Relaxed structures: CdHgZnS3

One point defect at a time was put into strained CdHgZnS3: S vacancy (next to 3 Cd and 1 Hg); Hg interstitial. The perfect cell has 24 atoms. Its lattice was held, and the atoms relaxed.

CdHgZnS3 (P3m1), under +2% of biaxial strain in the (0001) plane (on the ordered crystal's own axes), relaxed in PBE (VASP):
{"group": "P3m1", "cell": {"a": 4.17, "c": 9.942}, "sites": [["Cd", "1b", "1/3", "2/3", 0.6742], ["Hg", "1c", "2/3", "1/3", 0.3262], ["S", "1a", 0, 0, 0.2337], ["S", "1b", "1/3", "2/3", 0.9328], ["S", "1c", "2/3", "1/3", 0.5855], ["Zn", "1a", 0, 0, 0.9976]]}

A neutral S vacancy (next to 3 Cd and 1 Hg) in CdHgZnS3 (P3m1), under +2% of biaxial strain in the (0001) plane (on the ordered crystal's own axes), 24-atom cell, relaxed in PBE (VASP):
{"group": "P3m1", "cell": {"a": 8.34, "c": 9.942}, "sites": [["Cd", "1b", "1/3", "2/3", 0.3186], ["Cd", "3d", 0.3673, 0.1836, 0.3295], ["Hg", "1a", 0, 0, 0.52], ["Hg", "3d", 0.0235, 0.5117, 0.7138], ["S", "1b", "1/3", "2/3", 0.0611], ["S", "1c", "2/3", "1/3", 0.7704], ["S", "3d", 0.0083, 0.5041, 0.4276], ["S", "3d", 0.1505, 0.301, 0.7613], ["S", "3d", 0.3304, 0.1652, 0.0751], ["Zn", "1c", "2/3", "1/3", 0.0025], ["Zn", "3d", 0.1648, 0.3297, 0.9969]]}

A neutral Hg interstitial in CdHgZnS3 (P3m1), under +2% of biaxial strain in the (0001) plane (on the ordered crystal's own axes), 24-atom cell, relaxed in PBE (VASP):
25
Lattice="-4.1701 7.2228 0 -4.1701 -7.2228 0 0 0 9.9425" pbc="T T T"
Zn -6.172 -3.747 0.032
Zn -8.245 -0.151 0.064
Zn -4.098 -0.151 0.064
S -4.166 -5.041 0.613
S -4.008 2.182 0.613
S -6.172 -1.36 0.709
S -2.002 -0.632 0.975
Hg -2.002 -3.089 1.956
Cd -4.016 -4.789 3.245
Cd -4.158 2.434 3.245
Cd -6.172 -1.293 3.278
Cd -2.002 -0.746 3.633
S -6.172 1.107 4.131
S -4.034 -2.313 4.211
S -4.139 4.91 4.211
S -2.002 1.608 4.358
Hg -6.172 0.953 6.644
Hg -4.113 -2.565 6.741
Hg -4.06 4.658 6.741
Hg -2.002 1.062 6.95
S -6.172 3.412 7.532
S -6.172 -3.711 7.671
S -4.098 -0.167 7.672
S -4.075 7.056 7.672
Zn -6.172 2.784 9.704
